Relaxed structures: LiYAuAl

In LiYAuAl, every Al atom was replaced by In or Tl. Each began in the structure of LiYAuAl, and the atoms and the lattice relaxed within its symmetry.

LiYAuAl (F-43m), relaxed in PBEsol (VASP):
{"group": "F-43m", "cell": {"a": 6.609}, "sites": [["Al", "4d", 0.25, 0.25, 0.75], ["Au", "4b", 0, 0, 0.5], ["Li", "4a", 0, 0, 0], ["Y", "4c", 0.25, 0.25, 0.25]]}

LiYAuAl (F-43m), relaxed in LDA (GPAW):
{"group": "F-43m", "cell": {"a": 6.551}, "sites": [["Al", "4d", 0.25, 0.25, 0.75], ["Au", "4b", 0, 0, 0.5], ["Li", "4a", 0, 0, 0], ["Y", "4c", 0.25, 0.25, 0.25]]}

LiYAuAl (F-43m), relaxed in SCAN (GPAW):
{"group": "F-43m", "cell": {"a": 6.633}, "sites": [["Al", "4d", 0.25, 0.25, 0.75], ["Au", "4b", 0, 0, 0.5], ["Li", "4a", 0, 0, 0], ["Y", "4c", 0.25, 0.25, 0.25]]}

LiYAuAl (F-43m), relaxed in vdW-DF (SIESTA):
{"group": "F-43m", "cell": {"a": 6.762}, "sites": [["Al", "4d", 0.25, 0.25, 0.75], ["Au", "4b", 0, 0, 0.5], ["Li", "4a", 0, 0, 0], ["Y", "4c", 0.25, 0.25, 0.25]]}

LiYAuIn (F-43m), relaxed in PBEsol (VASP):
{"group": "F-43m", "cell": {"a": 6.762}, "sites": [["Au", "4b", 0, 0, 0.5], ["In", "4d", 0.25, 0.25, 0.75], ["Li", "4a", 0, 0, 0], ["Y", "4c", 0.25, 0.25, 0.25]]}

LiYAuIn (F-43m), relaxed in LDA (GPAW):
{"group": "F-43m", "cell": {"a": 6.687}, "sites": [["Au", "4b", 0, 0, 0.5], ["In", "4d", 0.25, 0.25, 0.75], ["Li", "4a", 0, 0, 0], ["Y", "4c", 0.25, 0.25, 0.25]]}

LiYAuIn (F-43m), relaxed in SCAN (GPAW):
{"group": "F-43m", "cell": {"a": 6.777}, "sites": [["Au", "4b", 0, 0, 0.5], ["In", "4d", 0.25, 0.25, 0.75], ["Li", "4a", 0, 0, 0], ["Y", "4c", 0.25, 0.25, 0.25]]}

LiYAuIn (F-43m), relaxed in vdW-DF (SIESTA):
{"group": "F-43m", "cell": {"a": 6.947}, "sites": [["Au", "4b", 0, 0, 0.5], ["In", "4d", 0.25, 0.25, 0.75], ["Li", "4a", 0, 0, 0], ["Y", "4c", 0.25, 0.25, 0.25]]}

LiYAuTl (F-43m), relaxed in PBEsol (VASP):
{"group": "F-43m", "cell": {"a": 6.806}, "sites": [["Au", "4b", 0, 0, 0.5], ["Li", "4a", 0, 0, 0], ["Tl", "4d", 0.25, 0.25, 0.75], ["Y", "4c", 0.25, 0.25, 0.25]]}

LiYAuTl (F-43m), relaxed in LDA (GPAW):
{"group": "F-43m", "cell": {"a": 6.732}, "sites": [["Au", "4b", 0, 0, 0.5], ["Li", "4a", 0, 0, 0], ["Tl", "4d", 0.25, 0.25, 0.75], ["Y", "4c", 0.25, 0.25, 0.25]]}

LiYAuTl (F-43m), relaxed in SCAN (GPAW):
{"group": "F-43m", "cell": {"a": 6.807}, "sites": [["Au", "4b", 0, 0, 0.5], ["Li", "4a", 0, 0, 0], ["Tl", "4d", 0.25, 0.25, 0.75], ["Y", "4c", 0.25, 0.25, 0.25]]}

LiYAuTl (F-43m), relaxed in vdW-DF (SIESTA):
{"group": "F-43m", "cell": {"a": 7.011}, "sites": [["Au", "4b", 0, 0, 0.5], ["Li", "4a", 0, 0, 0], ["Tl", "4d", 0.25, 0.25, 0.75], ["Y", "4c", 0.25, 0.25, 0.25]]}

LiYAuIn (F-43m), held on the lattice of LiYAuAl, relaxed in r2SCAN (VASP):
{"group": "F-43m", "cell": {"a": 6.658}, "sites": [["Au", "4b", 0, 0, 0.5], ["In", "4d", 0.25, 0.25, 0.75], ["Li", "4a", 0, 0, 0], ["Y", "4c", 0.25, 0.25, 0.25]]}

LiYAuIn (F-43m), held on the lattice of LiYAuAl, relaxed in PBEsol (VASP):
{"group": "F-43m", "cell": {"a": 6.609}, "sites": [["Au", "4b", 0, 0, 0.5], ["In", "4d", 0.25, 0.25, 0.75], ["Li", "4a", 0, 0, 0], ["Y", "4c", 0.25, 0.25, 0.25]]}

LiYAuIn (F-43m), held on the lattice of LiYAuAl, relaxed in LDA (GPAW):
{"group": "F-43m", "cell": {"a": 6.552}, "sites": [["Au", "4b", 0, 0, 0.5], ["In", "4d", 0.25, 0.25, 0.75], ["Li", "4a", 0, 0, 0], ["Y", "4c", 0.25, 0.25, 0.25]]}

LiYAuIn (F-43m), held on the lattice of LiYAuAl, relaxed in SCAN (GPAW):
{"group": "F-43m", "cell": {"a": 6.633}, "sites": [["Au", "4b", 0, 0, 0.5], ["In", "4d", 0.25, 0.25, 0.75], ["Li", "4a", 0, 0, 0], ["Y", "4c", 0.25, 0.25, 0.25]]}

LiYAuIn (F-43m), held on the lattice of LiYAuAl, relaxed in vdW-DF (SIESTA):
{"group": "F-43m", "cell": {"a": 6.763}, "sites": [["Au", "4b", 0, 0, 0.5], ["In", "4d", 0.25, 0.25, 0.75], ["Li", "4a", 0, 0, 0], ["Y", "4c", 0.25, 0.25, 0.25]]}
